Relaxed structures: Ba5Nb4O15

In Ba5Nb4O15, one Nb atom in 4 (3-fold site) was replaced by Ga or Pd. All runs used one cell of 24 atoms, in which the atoms and the lattice relaxed.

Ga substituting for Nb (3-fold site) in Ba5Nb4O15 (P-3m1), 1 in 4, spin-polarized, relaxed in r2SCAN:
24
Lattice="5.7552 0 0 -2.8776 4.9841 0 0 0 11.9276" pbc="T T T"
O -1.437 2.493 0.023
O 1.437 2.493 0.023
O 0 4.983 0.023
Nb 2.878 1.661 1.265
O 1.45 0.837 2.286
O 4.305 0.837 2.286
O 2.878 3.31 2.286
Ba 0 3.323 2.514
Ga 0 0 3.474
O 0 1.562 4.625
O -1.525 4.203 4.625
O 1.525 4.203 4.625
Ba 2.878 1.661 5.078
Ba 0 3.323 6.836
O 1.422 0.821 7.339
O 4.333 0.821 7.339
O 2.878 3.342 7.339
Nb 0 0 8.162
Ba 2.878 1.661 9.452
O 0 1.685 9.664
O -1.418 4.141 9.664
O 1.418 4.141 9.664
Nb 0 3.323 10.692
Ba 0 0 11.921

Ga substituting for Nb (3-fold site) in Ba5Nb4O15 (P-3m1), 1 in 4, spin-polarized, relaxed in PBEsol:
24
Lattice="5.7172 0 0 -2.8586 4.9512 0 0 0 11.8073" pbc="T T T"
O -1.428 2.476 0.018
O 1.428 2.476 0.018
O 0 4.95 0.018
Nb 2.859 1.65 1.261
O 1.437 0.83 2.278
O 4.28 0.83 2.278
O 2.859 3.292 2.278
Ba 0 3.301 2.487
Ga 0 0 3.495
O 0 1.599 4.592
O -1.474 4.152 4.592
O 1.474 4.152 4.592
Ba 2.859 1.65 5.042
Ba 0 3.301 6.744
O 1.425 0.823 7.245
O 4.293 0.823 7.245
O 2.859 3.306 7.245
Nb 0 0 8.07
Ba 2.859 1.65 9.341
O 0 1.662 9.554
O -1.419 4.12 9.554
O 1.419 4.12 9.554
Nb 0 3.301 10.579
Ba 0 0 11.805

Pd substituting for Nb (3-fold site) in Ba5Nb4O15 (P-3m1), 1 in 4, spin-polarized, relaxed in r2SCAN:
24
Lattice="5.7772 0 0 -2.8886 5.0032 0 0 0 11.8132" pbc="T T T"
Ba 0 0 0.031
O 2.889 0.007 0.03
O 1.451 2.498 0.03
O 4.326 2.498 0.03
Nb 2.889 1.668 1.248
O 1.478 0.853 2.309
O 4.3 0.853 2.309
O 2.889 3.297 2.309
Ba 0 3.335 2.489
Pd 0 0 3.562
O 0 1.622 4.564
O -1.484 4.192 4.564
O 1.484 4.192 4.564
Ba 2.889 1.668 4.97
Ba 0 3.335 6.696
O 1.425 0.823 7.247
O 4.352 0.823 7.247
O 2.889 3.357 7.247
Nb 0 0 8.059
Ba 2.889 1.668 9.343
O 0 1.693 9.571
O -1.422 4.156 9.571
O 1.422 4.156 9.571
Nb 0 3.335 10.574

Pd substituting for Nb (3-fold site) in Ba5Nb4O15 (P-3m1), 1 in 4, spin-polarized, relaxed in PBEsol:
24
Lattice="5.7321 0 0 -2.866 4.9641 0 0 0 11.7162" pbc="T T T"
Ba 0 0 0.026
O 2.866 0.007 0.033
O 1.439 2.479 0.033
O 4.293 2.479 0.033
Nb 2.866 1.655 1.24
O 1.457 0.841 2.3
O 4.275 0.841 2.3
O 2.866 3.282 2.3
Ba 0 3.309 2.484
Pd 0 0 3.533
O 0 1.621 4.538
O -1.462 4.154 4.538
O 1.462 4.154 4.538
Ba 2.866 1.655 4.937
Ba 0 3.309 6.615
O 1.426 0.823 7.174
O 4.306 0.823 7.174
O 2.866 3.317 7.174
Nb 0 0 7.989
Ba 2.866 1.655 9.248
O 0 1.668 9.488
O -1.422 4.13 9.488
O 1.422 4.13 9.488
Nb 0 3.309 10.488
